Relaxed structures: Cd5Hg2Te7

In Cd5Hg2Te7, one Te atom in 21 (site 3 of 7) was replaced by As or Se. All runs used one cell of 42 atoms, in which the atoms and the lattice relaxed.

Cd5Hg2Te7 (started in Cm), relaxed in HSE06:
{"group": "R3m", "cell": {"a": 4.643, "c": 79.51}, "sites": [["Cd", "3a", 0, 0, 0.1429], ["Cd", "3a", 0, 0, 0.2858], ["Cd", "3a", 0, 0, 0.4286], ["Cd", "3a", 0, 0, 0.7143], ["Cd", "3a", 0, 0, 0.8572], ["Hg", "3a", 0, 0, 0], ["Hg", "3a", 0, 0, 0.5715], ["Te", "3a", 0, 0, 0.1071], ["Te", "3a", 0, 0, 0.25], ["Te", "3a", 0, 0, 0.3928], ["Te", "3a", 0, 0, 0.5357], ["Te", "3a", 0, 0, 0.6785], ["Te", "3a", 0, 0, 0.8214], ["Te", "3a", 0, 0, 0.9643]]}

As substituting for Te (site 3 of 7) in Cd5Hg2Te7 (Cm), 1 in 21, relaxed in r2SCAN:
42
Lattice="-6.9351 -4.0046 -0.0078 0 -8.0091 -0.0156 0 -2.6183 26.3817" pbc="T T T"
Te -4.623 -10.675 0.921
Te -2.311 -6.672 0.936
Te 0 -2.667 0.944
Cd -4.623 -10.668 3.76
Cd -2.311 -6.664 3.775
Cd 0 -2.66 3.783
Te -6.934 -9.336 4.714
Te -2.313 -9.336 4.714
Te -4.623 -5.33 4.72
Cd -6.934 -9.331 7.562
Cd -2.312 -9.331 7.562
Cd -4.623 -5.327 7.568
Te -4.623 -7.998 8.506
Te 0 -7.998 8.503
Te -2.312 -3.993 8.511
Cd -6.923 -12.004 11.349
Cd -4.623 -7.979 11.361
Cd -2.324 -3.995 11.365
Te -4.623 -10.658 12.292
Te -2.303 -6.664 12.296
Te -0.008 -2.66 12.304
Cd -4.623 -10.804 15.176
Cd -6.803 -6.569 15.177
Cd -2.443 -6.569 15.177
As -4.623 -5.318 15.879
Te -6.934 -9.318 15.985
Te -2.312 -9.318 15.985
Hg -4.623 -5.291 18.419
Hg -2.311 -9.301 18.814
Hg -0.001 -5.297 18.822
Te -6.886 -12.002 19.724
Te -4.623 -7.912 19.728
Te -2.361 -3.993 19.739
Cd -6.929 -11.965 22.544
Cd -4.623 -7.949 22.55
Cd -2.318 -3.956 22.56
Te -4.623 -10.622 23.507
Te -2.307 -6.627 23.515
Te -0.005 -2.622 23.523
Hg -4.623 -10.619 26.342
Hg -0.002 -10.625 26.341
Hg -2.31 -6.62 26.349

As substituting for Te (site 3 of 7) in Cd5Hg2Te7 (Cm), 1 in 21, relaxed in PBEsol:
42
Lattice="-6.8651 -3.9649 -0.0059 0 -7.9298 -0.0117 0 -2.6045 26.1075" pbc="T T T"
Te -4.577 -10.571 0.917
Te -2.288 -6.606 0.931
Te 0 -2.642 0.937
Cd -4.577 -10.565 3.726
Cd -2.288 -6.601 3.739
Cd 0 -2.636 3.745
Te -6.864 -9.246 4.67
Te -2.289 -9.246 4.67
Te -4.577 -5.279 4.674
Cd -6.864 -9.241 7.487
Cd -2.289 -9.241 7.487
Cd -4.577 -5.276 7.491
Te -4.577 -7.92 8.42
Te 0 -7.921 8.418
Te -2.288 -3.956 8.424
Cd -6.852 -11.888 11.236
Cd -4.577 -7.901 11.244
Cd -2.301 -3.958 11.248
Te -4.577 -10.551 12.168
Te -2.279 -6.6 12.171
Te -0.009 -2.635 12.177
Cd -4.577 -10.7 15.021
Cd -6.737 -6.512 15.022
Cd -2.417 -6.512 15.022
As -4.577 -5.269 15.726
Te -2.289 -9.231 15.816
Te 0 -5.266 15.822
Hg -4.577 -5.253 18.26
Hg -2.288 -9.221 18.618
Hg -0.001 -5.256 18.624
Te -6.817 -11.893 19.519
Te -4.577 -7.845 19.523
Te -2.336 -3.963 19.531
Cd -6.86 -11.86 22.312
Cd -4.577 -7.885 22.316
Cd -2.294 -3.93 22.324
Te -4.577 -10.53 23.265
Te -2.284 -6.574 23.271
Te -0.004 -2.609 23.277
Hg -4.577 -10.528 26.072
Hg -2.287 -6.568 26.077
Hg -0.002 -2.603 26.083

As substituting for Te (site 3 of 7) in Cd5Hg2Te7 (Cm), 1 in 21, relaxed in HSE06:
42
Lattice="-6.9303 -4.0017 0 0 -8.0034 0 0 -2.6679 26.4611" pbc="T T T"
Te -4.62 -10.669 0.938
Te -2.31 -6.667 0.944
Te 0 -2.665 0.944
Cd -4.62 -10.671 3.784
Cd -2.31 -6.67 3.789
Cd 0 -2.668 3.789
Te -6.93 -9.338 4.739
Te -2.311 -9.338 4.739
Te -4.62 -5.335 4.739
Cd -2.31 -9.34 7.589
Cd -4.62 -5.338 7.588
Cd 0 -5.338 7.589
Te -4.62 -8.006 8.538
Te -0.001 -8.006 8.538
Te -2.31 -4.004 8.538
Cd -6.92 -12.015 11.39
Cd -4.62 -7.995 11.39
Cd -2.32 -4.011 11.39
Te -4.62 -10.667 12.342
Te -2.304 -6.676 12.342
Te -0.006 -2.674 12.342
Cd -4.62 -10.828 15.214
Cd -6.795 -6.593 15.214
Cd -2.445 -6.593 15.214
As -4.62 -5.336 15.981
Te -2.31 -9.338 16.062
Te 0 -5.336 16.062
Hg -4.62 -5.335 18.522
Hg -2.31 -9.337 18.883
Hg 0 -5.335 18.883
Te -6.888 -12.029 19.812
Te -4.62 -7.954 19.812
Te -2.352 -4.025 19.812
Cd -6.924 -12.006 22.643
Cd -4.62 -7.993 22.643
Cd -2.316 -4.003 22.643
Te -4.62 -10.663 23.607
Te -2.305 -6.669 23.607
Te -0.005 -2.668 23.607
Hg -4.62 -10.667 26.443
Hg -2.308 -6.668 26.442
Hg -0.002 -2.666 26.442

Se substituting for Te (site 3 of 7) in Cd5Hg2Te7 (Cm), 1 in 21, relaxed in r2SCAN:
42
Lattice="-6.9416 -4.008 0 0 -8.016 0.0001 0 -2.6722 26.4191" pbc="T T T"
Te -4.628 -10.689 0.939
Te -2.315 -6.68 0.946
Te 0.001 -2.672 0.946
Cd -4.628 -10.691 3.777
Cd -6.939 -6.679 3.783
Cd -2.316 -6.679 3.783
Te -6.941 -9.353 4.727
Te -2.315 -9.353 4.727
Te -4.628 -5.343 4.739
Cd -2.314 -9.353 7.565
Cd -4.628 -5.344 7.582
Cd 0 -5.345 7.565
Te -4.628 -8.021 8.523
Te -0.005 -8.014 8.523
Te -2.309 -4.006 8.523
Cd -4.628 -8.024 11.362
Cd -0.007 -8.012 11.362
Cd -2.307 -4.004 11.362
Te -4.628 -10.703 12.315
Te -6.928 -6.672 12.315
Te -2.327 -6.672 12.315
Cd -4.628 -10.816 15.163
Cd -6.831 -6.616 15.163
Cd -2.425 -6.616 15.163
Te -2.314 -9.352 16
Se -4.628 -5.344 16.034
Te 0 -5.344 16
Hg -2.314 -9.352 18.828
Hg -4.628 -5.344 18.769
Hg 0 -5.344 18.828
Te -6.93 -12.031 19.769
Te -4.628 -8.002 19.77
Te -2.326 -4.015 19.769
Cd -6.931 -12.03 22.61
Cd -4.628 -8.004 22.611
Cd -2.324 -4.014 22.61
Te -4.628 -10.68 23.553
Te -2.306 -6.684 23.553
Te -0.008 -2.676 23.553
Hg -4.628 -10.687 26.397
Hg -2.312 -6.681 26.397
Hg -0.002 -2.673 26.397

Se substituting for Te (site 3 of 7) in Cd5Hg2Te7 (Cm), 1 in 21, relaxed in PBEsol:
42
Lattice="-6.8713 -3.9675 0 0 -7.9351 0.0001 0 -2.6452 26.1594" pbc="T T T"
Te -4.581 -10.581 0.934
Te -2.291 -6.612 0.941
Te 0.001 -2.644 0.941
Cd -4.581 -10.583 3.742
Cd -6.869 -6.611 3.748
Cd -2.293 -6.611 3.748
Te -6.87 -9.258 4.681
Te -2.291 -9.258 4.681
Te -4.581 -5.289 4.694
Cd -2.291 -9.259 7.49
Cd -4.581 -5.29 7.508
Cd 0.001 -5.291 7.49
Te -4.581 -7.94 8.437
Te -0.005 -7.933 8.437
Te -2.286 -3.966 8.437
Cd -4.581 -7.943 11.247
Cd -0.007 -7.931 11.247
Cd -2.283 -3.964 11.247
Te -4.581 -10.595 12.19
Te -6.859 -6.605 12.19
Te -2.303 -6.605 12.19
Cd -4.581 -10.703 15.008
Cd -6.765 -6.551 15.009
Cd -2.397 -6.551 15.009
Te -2.291 -9.258 15.842
Te 0 -5.29 15.842
Se -4.581 -5.29 15.874
Hg -2.291 -9.258 18.647
Hg -4.581 -5.29 18.577
Hg 0 -5.29 18.647
Te -6.859 -11.91 19.577
Te -4.581 -7.92 19.578
Te -2.303 -3.974 19.577
Cd -6.861 -11.909 22.388
Cd -4.581 -7.923 22.389
Cd -2.301 -3.974 22.388
Te -4.581 -10.571 23.324
Te -2.282 -6.617 23.324
Te -0.008 -2.649 23.324
Hg -4.581 -10.579 26.141
Hg -2.288 -6.614 26.141
Hg -0.002 -2.646 26.141

Se substituting for Te (site 3 of 7) in Cd5Hg2Te7 (Cm), 1 in 21, relaxed in HSE06:
42
Lattice="-6.9436 -4.009 0.0001 0 -8.018 0.0001 0 -2.673 26.424" pbc="T T T"
Te -4.629 -10.691 0.928
Te -2.315 -6.681 0.933
Te 0 -2.672 0.933
Cd -4.629 -10.693 3.772
Cd -6.942 -6.681 3.776
Cd -2.317 -6.681 3.776
Te -2.315 -9.355 4.723
Te -4.629 -5.345 4.733
Te 0.001 -5.346 4.723
Cd -2.315 -9.355 7.565
Cd -4.629 -5.345 7.579
Cd 0 -5.346 7.565
Te -4.629 -8.022 8.523
Te -0.004 -8.016 8.523
Te -2.31 -4.007 8.523
Cd -4.629 -8.026 11.365
Cd -0.006 -8.015 11.365
Cd -2.308 -4.006 11.365
Te -4.629 -10.705 12.32
Te -6.931 -6.675 12.32
Te -2.327 -6.675 12.32
Cd -4.629 -10.816 15.17
Cd -6.835 -6.619 15.17
Cd -2.423 -6.619 15.17
Te -2.315 -9.354 16.015
Se -4.629 -5.345 16.049
Te 0 -5.345 16.015
Hg -2.315 -9.355 18.84
Hg -4.629 -5.346 18.778
Hg 0 -5.346 18.84
Te -6.932 -12.034 19.77
Te -4.629 -8.005 19.77
Te -2.326 -4.016 19.77
Cd -6.934 -12.033 22.615
Cd -4.629 -8.007 22.615
Cd -2.324 -4.015 22.615
Te -4.629 -10.683 23.561
Te -2.308 -6.686 23.561
Te -0.007 -2.677 23.561
Hg -4.629 -10.69 26.403
Hg -2.313 -6.683 26.403
Hg -0.002 -2.674 26.403
